Crystal record: Ge2S3Se (P-3m1)

Ge2S3Se was modelled from Hf2S3Se (P-3m1) by replacing Hf by Ge.

How was it computed?
The DFT code relaxed the cell in r2SCAN+D3(BJ), with the DFT code's soft PAW datasets, plane waves to 500 eV, Gaussian smearing of 0.1 eV. A copy was also relaxed with the hybrid HSE06+D3(BJ) and rVV10.

Computing times, on virtual CPUs of a shared Intel Xeon server
Method | k-points | One run
r2SCAN+D3(BJ) | 5×5×5 | 2.5 min on 1 CPU
rVV10 | 5×5×5 | 90 s on 1 CPU
r2SCAN | 5×5×5 | 2.7 min on 1 CPU
HSE06+D3(BJ) | 5×5×5 | 1.8 min on 6 CPUs
One run is the wall time to compute the 12-atom cell from scratch, at fixed geometry with those k-points, plus any analysis of its bands, orbitals and charges, which differs between methods.

The formation energy's elemental references include the S8 molecule. HSE06+D3(BJ): In tests on layered crystals, this functional made a layer's own lattice about 1% too small, and put the layers about 3% too close.

What does the calculation predict?
Band gap (eV): r2SCAN+D3(BJ) gives 0.61, HSE06+D3(BJ) gives 1.05, rVV10 gives 0.19
Formation energy (eV/atom): r2SCAN+D3(BJ) gives −0.306, HSE06+D3(BJ) gives −0.351, rVV10 gives −0.232
Volume per atom (Å³): r2SCAN+D3(BJ) gives 20.55, HSE06+D3(BJ) gives 19.46, rVV10 gives 21.27
Bulk modulus (GPa): rVV10 gives 40

In r2SCAN+D3(BJ) the gap is indirect; the valence edge is mainly S p and Se p; the conduction edge is mainly Ge s and S p.

What is known of its stability?
At 0 K, r2SCAN+D3(BJ) finds no imaginary vibration at the zone centre.

Where are the atoms?
The crystal is trigonal (P-3m1). Its primitive cell in extended XYZ format, in Å:
12
Lattice="6.9066 0 0 -3.4533 5.9813 0 0 0 5.9691" pbc="T T T"
S 1.731 0.999 4.604
S 1.722 4.982 1.365
S 5.176 0.999 4.604
S -1.722 4.982 1.365
S 3.453 3.983 4.604
S 0 1.999 1.365
Se 3.453 1.994 1.528
Se 0 3.988 4.441
Ge 0 0 0
Ge 1.727 2.991 0
Ge 3.453 0 0
Ge -1.727 2.991 0